Relaxed structures: Zr3Zn3N

In Zr3Zn3N, one Zn atom in 12 (12-fold site) was replaced by Si, Sb or Au. All runs used one cell of 28 atoms, in which the atoms and the lattice relaxed.

Zr3Zn3N (Fd-3m), relaxed in r2SCAN+D3(BJ)-ATM:
{"group": "Fd-3m", "origin": 2, "cell": {"a": 12.039}, "sites": [["N", "16d", 0, 0, 0.5], ["Zn", "16c", 0, 0, 0], ["Zn", "32e", 0.0449, 0.0449, 0.2051], ["Zr", "48f", 0.0628, 0.375, 0.875]]}

Zr3Zn3N (Fd-3m), relaxed in HISS:
{"group": "Fd-3m", "origin": 2, "cell": {"a": 12.09}, "sites": [["N", "16d", 0, 0, 0.5], ["Zn", "16c", 0, 0, 0], ["Zn", "32e", 0.0443, 0.0443, 0.2057], ["Zr", "48f", 0.061, 0.375, 0.875]]}

Si substituting for Zn (12-fold site) in Zr3Zn3N (Fd-3m), 1 in 12, relaxed in r2SCAN:
{"group": "R3m", "cell": {"a": 8.54, "c": 20.896}, "sites": [["N", "3a", 0, 0, 0.125], ["N", "9b", 0.167, 0.334, 0.959], ["Si", "3a", 0, 0, 0.8346], ["Zn", "3a", 0, 0, 0.4202], ["Zn", "3a", 0, 0, 0.6245], ["Zn", "9b", 0.1074, 0.2148, 0.7224], ["Zn", "9b", 0.1675, 0.335, 0.4586], ["Zn", "9b", 0.2145, 0.1072, 0.5268], ["Zr", "9b", 0.0835, 0.5418, 0.9788], ["Zr", "9b", 0.0851, 0.5425, 0.7287], ["Zr", "9b", 0.2086, 0.4171, 0.8543], ["Zr", "9b", 0.21, 0.42, 0.6034]]}

Si substituting for Zn (12-fold site) in Zr3Zn3N (Fd-3m), 1 in 12, relaxed in PBEsol:
{"group": "R3m", "cell": {"a": 8.473, "c": 20.731}, "sites": [["N", "3a", 0, 0, 0.125], ["N", "9b", 0.1669, 0.3339, 0.9588], ["Si", "3a", 0, 0, 0.8347], ["Zn", "3a", 0, 0, 0.42], ["Zn", "3a", 0, 0, 0.6245], ["Zn", "9b", 0.1077, 0.2153, 0.7223], ["Zn", "9b", 0.1676, 0.3351, 0.4586], ["Zn", "9b", 0.2151, 0.1075, 0.5269], ["Zr", "9b", 0.0837, 0.5418, 0.9789], ["Zr", "9b", 0.0846, 0.5423, 0.7288], ["Zr", "9b", 0.2086, 0.4172, 0.8542], ["Zr", "9b", 0.2099, 0.4198, 0.6035]]}

Si substituting for Zn (12-fold site) in Zr3Zn3N (Fd-3m), 1 in 12, relaxed in r2SCAN+D3(BJ)-ATM:
{"group": "R3m", "cell": {"a": 8.511, "c": 20.821}, "sites": [["N", "3a", 0, 0, 0.125], ["N", "9b", 0.167, 0.3341, 0.9589], ["Si", "3a", 0, 0, 0.8343], ["Zn", "3a", 0, 0, 0.4202], ["Zn", "3a", 0, 0, 0.6245], ["Zn", "9b", 0.1073, 0.2146, 0.7225], ["Zn", "9b", 0.1674, 0.3349, 0.4586], ["Zn", "9b", 0.2144, 0.1072, 0.5268], ["Zr", "9b", 0.083, 0.5415, 0.9788], ["Zr", "9b", 0.0846, 0.5423, 0.7288], ["Zr", "9b", 0.2084, 0.4168, 0.8542], ["Zr", "9b", 0.2098, 0.4196, 0.6034]]}

Si substituting for Zn (12-fold site) in Zr3Zn3N (Fd-3m), 1 in 12, relaxed in HSE06:
{"group": "R3m", "cell": {"a": 8.559, "c": 20.95}, "sites": [["N", "3a", 0, 0, 0.1249], ["N", "9b", 0.1669, 0.3338, 0.9589], ["Si", "3a", 0, 0, 0.8362], ["Zn", "3a", 0, 0, 0.4196], ["Zn", "3a", 0, 0, 0.6244], ["Zn", "9b", 0.1084, 0.2169, 0.722], ["Zn", "9b", 0.168, 0.336, 0.4588], ["Zn", "9b", 0.2168, 0.1084, 0.5271], ["Zr", "9b", 0.0853, 0.5426, 0.9782], ["Zr", "9b", 0.0872, 0.5436, 0.728], ["Zr", "9b", 0.2093, 0.4186, 0.8548], ["Zr", "9b", 0.2109, 0.4219, 0.6038]]}

Si substituting for Zn (12-fold site) in Zr3Zn3N (Fd-3m), 1 in 12, relaxed in HISS:
{"group": "R3m", "cell": {"a": 8.539, "c": 20.911}, "sites": [["N", "3a", 0, 0, 0.1248], ["N", "9b", 0.167, 0.334, 0.959], ["Si", "3a", 0, 0, 0.8363], ["Zn", "3a", 0, 0, 0.4198], ["Zn", "3a", 0, 0, 0.6244], ["Zn", "9b", 0.1081, 0.2162, 0.7221], ["Zn", "9b", 0.1681, 0.3362, 0.4588], ["Zn", "9b", 0.216, 0.108, 0.5269], ["Zr", "9b", 0.0847, 0.5423, 0.9783], ["Zr", "9b", 0.087, 0.5435, 0.728], ["Zr", "9b", 0.209, 0.418, 0.8547], ["Zr", "9b", 0.2108, 0.4216, 0.6036]]}

Sb substituting for Zn (12-fold site) in Zr3Zn3N (Fd-3m), 1 in 12, relaxed in r2SCAN:
{"group": "R3m", "cell": {"a": 8.593, "c": 21.128}, "sites": [["N", "3a", 0, 0, 0.8745], ["N", "9b", 0.0002, 0.5001, 0.3739], ["Sb", "3a", 0, 0, 0.1672], ["Zn", "3a", 0, 0, 0.375], ["Zn", "3a", 0, 0, 0.5823], ["Zn", "9b", 0.1077, 0.2153, 0.4723], ["Zn", "9b", 0.1733, 0.3466, 0.2114], ["Zn", "9b", 0.2209, 0.1104, 0.2796], ["Zr", "9b", 0.0838, 0.5419, 0.7268], ["Zr", "9b", 0.0884, 0.5442, 0.4775], ["Zr", "9b", 0.2095, 0.419, 0.3546], ["Zr", "9b", 0.21, 0.4201, 0.6044]]}

Sb substituting for Zn (12-fold site) in Zr3Zn3N (Fd-3m), 1 in 12, relaxed in PBEsol:
{"group": "R3m", "cell": {"a": 8.524, "c": 20.958}, "sites": [["N", "3a", 0, 0, 0.8746], ["N", "9b", 0.0001, 0.5001, 0.3739], ["Sb", "3a", 0, 0, 0.167], ["Zn", "3a", 0, 0, 0.3751], ["Zn", "3a", 0, 0, 0.5825], ["Zn", "9b", 0.1079, 0.2158, 0.4722], ["Zn", "9b", 0.173, 0.3461, 0.2114], ["Zn", "9b", 0.221, 0.1105, 0.2796], ["Zr", "9b", 0.0837, 0.5418, 0.7268], ["Zr", "9b", 0.0883, 0.5442, 0.4775], ["Zr", "9b", 0.2094, 0.4188, 0.3545], ["Zr", "9b", 0.2099, 0.4198, 0.6043]]}

Sb substituting for Zn (12-fold site) in Zr3Zn3N (Fd-3m), 1 in 12, relaxed in r2SCAN+D3(BJ)-ATM:
{"group": "R3m", "cell": {"a": 8.564, "c": 21.048}, "sites": [["N", "3a", 0, 0, 0.8746], ["N", "9b", 0.0002, 0.5001, 0.374], ["Sb", "3a", 0, 0, 0.1673], ["Zn", "3a", 0, 0, 0.375], ["Zn", "3a", 0, 0, 0.5821], ["Zn", "9b", 0.1076, 0.2151, 0.4723], ["Zn", "9b", 0.1732, 0.3464, 0.2112], ["Zn", "9b", 0.2205, 0.1103, 0.2795], ["Zr", "9b", 0.0832, 0.5416, 0.7269], ["Zr", "9b", 0.088, 0.544, 0.4776], ["Zr", "9b", 0.2092, 0.4185, 0.3544], ["Zr", "9b", 0.2098, 0.4196, 0.6043]]}

Sb substituting for Zn (12-fold site) in Zr3Zn3N (Fd-3m), 1 in 12, relaxed in HSE06:
{"group": "R3m", "cell": {"a": 8.61, "c": 21.186}, "sites": [["N", "3a", 0, 0, 0.8745], ["N", "9b", 0.1667, 0.3335, 0.7073], ["Sb", "3a", 0, 0, 0.1664], ["Zn", "3a", 0, 0, 0.375], ["Zn", "3a", 0, 0, 0.5833], ["Zn", "9b", 0.1089, 0.2179, 0.472], ["Zn", "9b", 0.1727, 0.3453, 0.2112], ["Zn", "9b", 0.2219, 0.4438, 0.9463], ["Zr", "9b", 0.0862, 0.5431, 0.7264], ["Zr", "9b", 0.0898, 0.5449, 0.4769], ["Zr", "9b", 0.2104, 0.4209, 0.3551], ["Zr", "9b", 0.2112, 0.4225, 0.605]]}

Sb substituting for Zn (12-fold site) in Zr3Zn3N (Fd-3m), 1 in 12, relaxed in HISS:
{"group": "R3m", "cell": {"a": 8.591, "c": 21.138}, "sites": [["N", "3a", 0, 0, 0.8746], ["N", "9b", 0, 0.5, 0.3739], ["Sb", "3a", 0, 0, 0.1663], ["Zn", "3a", 0, 0, 0.3749], ["Zn", "3a", 0, 0, 0.583], ["Zn", "9b", 0.1086, 0.2171, 0.4721], ["Zn", "9b", 0.1725, 0.3449, 0.2111], ["Zn", "9b", 0.2222, 0.4443, 0.9462], ["Zr", "9b", 0.0858, 0.5429, 0.7266], ["Zr", "9b", 0.0891, 0.5446, 0.4771], ["Zr", "9b", 0.2102, 0.4204, 0.3551], ["Zr", "9b", 0.211, 0.4221, 0.605]]}

Au substituting for Zn (12-fold site) in Zr3Zn3N (Fd-3m), 1 in 12, relaxed in r2SCAN:
{"group": "R3m", "cell": {"a": 8.557, "c": 20.995}, "sites": [["Au", "3a", 0, 0, 0.1653], ["N", "3a", 0, 0, 0.8744], ["N", "9b", 0.1672, 0.3343, 0.7085], ["Zn", "3a", 0, 0, 0.3745], ["Zn", "3a", 0, 0, 0.5816], ["Zn", "9b", 0.107, 0.2141, 0.4731], ["Zn", "9b", 0.1697, 0.3394, 0.2102], ["Zn", "9b", 0.2139, 0.1069, 0.2765], ["Zr", "9b", 0.0786, 0.5393, 0.7272], ["Zr", "9b", 0.0814, 0.5407, 0.4795], ["Zr", "9b", 0.2086, 0.4173, 0.3553], ["Zr", "9b", 0.2089, 0.4178, 0.6042]]}

Au substituting for Zn (12-fold site) in Zr3Zn3N (Fd-3m), 1 in 12, relaxed in PBEsol:
{"group": "R3m", "cell": {"a": 8.49, "c": 20.821}, "sites": [["Au", "3a", 0, 0, 0.166], ["N", "3a", 0, 0, 0.8744], ["N", "9b", 0.1671, 0.3343, 0.7085], ["Zn", "3a", 0, 0, 0.3746], ["Zn", "3a", 0, 0, 0.5817], ["Zn", "9b", 0.1074, 0.2147, 0.473], ["Zn", "9b", 0.1698, 0.3396, 0.21], ["Zn", "9b", 0.2146, 0.1073, 0.2767], ["Zr", "9b", 0.0791, 0.5395, 0.7276], ["Zr", "9b", 0.0811, 0.5406, 0.4795], ["Zr", "9b", 0.2088, 0.4176, 0.355], ["Zr", "9b", 0.2089, 0.4179, 0.6042]]}

Au substituting for Zn (12-fold site) in Zr3Zn3N (Fd-3m), 1 in 12, relaxed in r2SCAN+D3(BJ)-ATM:
{"group": "R3m", "cell": {"a": 8.528, "c": 20.926}, "sites": [["Au", "3a", 0, 0, 0.1655], ["N", "3a", 0, 0, 0.8744], ["N", "9b", 0.1672, 0.3344, 0.7084], ["Zn", "3a", 0, 0, 0.3746], ["Zn", "3a", 0, 0, 0.5815], ["Zn", "9b", 0.107, 0.214, 0.4732], ["Zn", "9b", 0.1698, 0.3395, 0.2102], ["Zn", "9b", 0.2136, 0.1068, 0.2765], ["Zr", "9b", 0.0781, 0.539, 0.7273], ["Zr", "9b", 0.0808, 0.5404, 0.4797], ["Zr", "9b", 0.2083, 0.4166, 0.3553], ["Zr", "9b", 0.2086, 0.4173, 0.6041]]}

Au substituting for Zn (12-fold site) in Zr3Zn3N (Fd-3m), 1 in 12, relaxed in HSE06:
{"group": "R3m", "cell": {"a": 8.577, "c": 21.045}, "sites": [["Au", "3a", 0, 0, 0.1644], ["N", "3a", 0, 0, 0.8745], ["N", "9b", 0.1671, 0.3342, 0.7083], ["Zn", "3a", 0, 0, 0.3745], ["Zn", "3a", 0, 0, 0.5824], ["Zn", "9b", 0.1081, 0.2163, 0.473], ["Zn", "9b", 0.1692, 0.3384, 0.2102], ["Zn", "9b", 0.2156, 0.1078, 0.2765], ["Zr", "9b", 0.0806, 0.5403, 0.7265], ["Zr", "9b", 0.0832, 0.5416, 0.4791], ["Zr", "9b", 0.2092, 0.4184, 0.3564], ["Zr", "9b", 0.21, 0.42, 0.6046]]}

Au substituting for Zn (12-fold site) in Zr3Zn3N (Fd-3m), 1 in 12, relaxed in HISS:
{"group": "R3m", "cell": {"a": 8.561, "c": 20.994}, "sites": [["Au", "3a", 0, 0, 0.1645], ["N", "3a", 0, 0, 0.8745], ["N", "9b", 0.1671, 0.3341, 0.7082], ["Zn", "3a", 0, 0, 0.3745], ["Zn", "3a", 0, 0, 0.5821], ["Zn", "9b", 0.1077, 0.2155, 0.4731], ["Zn", "9b", 0.1692, 0.3384, 0.2104], ["Zn", "9b", 0.2148, 0.1074, 0.2765], ["Zr", "9b", 0.0802, 0.5401, 0.7264], ["Zr", "9b", 0.0824, 0.5412, 0.4793], ["Zr", "9b", 0.2089, 0.4178, 0.3565], ["Zr", "9b", 0.2097, 0.4193, 0.6044]]}
